Crystal record: Lu4SnC2Bi (P-6m2)

This crystal was built from Sc4SnC2Sb (P-6m2) by replacing Sc by Lu, then replacing Sb by Bi.

How was it computed?
We optimised the atoms and lattice with plane-wave PBEsol, keeping the symmetry. For comparison we relaxed it with the hybrid HSE06 and the machine-learned potential PET-OMat-S.

Computing times, on virtual CPUs of a shared AMD EPYC server
Method | k-points | One run
PBEsol | 11×11×2 | 56 s on 1 CPU
r2SCAN | 11×11×2 | 55 s on 1 CPU
HSEsol | 9×9×2 | 73 s on 4 CPUs
HSE06 | 9×9×2 | 57 s on 6 CPUs
PET-OMat-S | n/a | under 1 s on 1 CPU
One run is the wall time to compute the 8-atom cell from scratch, at fixed geometry with those k-points, plus any analysis of its bands, orbitals and charges, which differs between methods.

The formation energy's elemental references include diamond-cubic C. HSE06 tends to make a metal's bands too wide and its moments too large, so a GGA is often nearer to measurement. The density of states is a broadened average over interpolated bands, and can be 20% or more from the value at the Fermi level itself.

What does the calculation predict?
Formation energy (eV/atom): PBEsol gives −0.665, HSE06 gives −0.714, PET-OMat-S gives −0.644
Volume per atom (Å³): PBEsol gives 20.13, HSE06 gives 20.97, PET-OMat-S gives 21.12
Bulk modulus (GPa): PBEsol gives 92, HSE06 gives 90, PET-OMat-S gives 83
Density of states at E_F (states/eV per atom): PBEsol gives 0.35, HSE06 gives 0.27
Shear modulus (GPa): PBEsol gives 61, HSE06 gives 55, PET-OMat-S gives 55

It has no band gap in PBEsol, and the states at the Fermi level are mainly Lu d. It has none in HSEsol or HSE06 either.

What is known of its stability?
At 0 K, PBEsol finds no imaginary vibration at the zone centre.

Where are the atoms?
data_Lu4SnC2Bi
_symmetry_space_group_name_H-M 'P-6m2'
_symmetry_Int_Tables_number 187
_cell_length_a 3.504
_cell_length_b 3.504
_cell_length_c 15.146
_cell_angle_alpha 90
_cell_angle_beta 90
_cell_angle_gamma 120
loop_
_atom_site_label
_atom_site_fract_x
_atom_site_fract_y
_atom_site_fract_z
C1 0.3333 0.6667 0.2509
Lu1 0.6667 0.3333 0.3321
Lu2 0 0 0.1649
Sn1 0.6667 0.3333 0
Bi1 0 0 0.5